Relaxed structures: PbGeCTe

Biaxial strain was applied to a sheet of PbGeCTe in its plane. Positive strain is tensile. Only the atoms relaxed in the strained cells.

A sheet of PbGeCTe, relaxed in PBE (Quantum ESPRESSO):
4
Lattice="3.3242 0 0 -1.6621 2.8789 0 0 0 18.7644" pbc="T T F"
Te 0 0 6.527
Ge 0 0 9.259
C 0 1.919 9.802
Pb 0 1.919 12.232

A sheet of PbGeCTe, -2% biaxial strain in its plane, relaxed in PBE (Quantum ESPRESSO):
4
Lattice="3.2581 0 0 -1.629 2.8216 0 0 0 18.7644" pbc="T T F"
Te 0 0 6.521
Ge 0 0 9.254
C 0 1.881 9.809
Pb 0 1.881 12.237

A sheet of PbGeCTe, -1% biaxial strain in its plane, relaxed in PBE (Quantum ESPRESSO):
4
Lattice="3.2913 0 0 -1.6457 2.8504 0 0 0 18.7644" pbc="T T F"
Te 0 0 6.525
Ge 0 0 9.257
C 0 1.9 9.805
Pb 0 1.9 12.233

A sheet of PbGeCTe, +1% biaxial strain in its plane, relaxed in PBE (Quantum ESPRESSO):
4
Lattice="3.3578 0 0 -1.6789 2.9079 0 0 0 18.7644" pbc="T T F"
Te 0 0 6.53
Ge 0 0 9.261
C 0 1.939 9.799
Pb 0 1.939 12.23

A sheet of PbGeCTe, +2% biaxial strain in its plane, relaxed in PBE (Quantum ESPRESSO):
4
Lattice="3.391 0 0 -1.6955 2.9367 0 0 0 18.7644" pbc="T T F"
Te 0 0 6.532
Ge 0 0 9.262
C 0 1.958 9.798
Pb 0 1.958 12.228
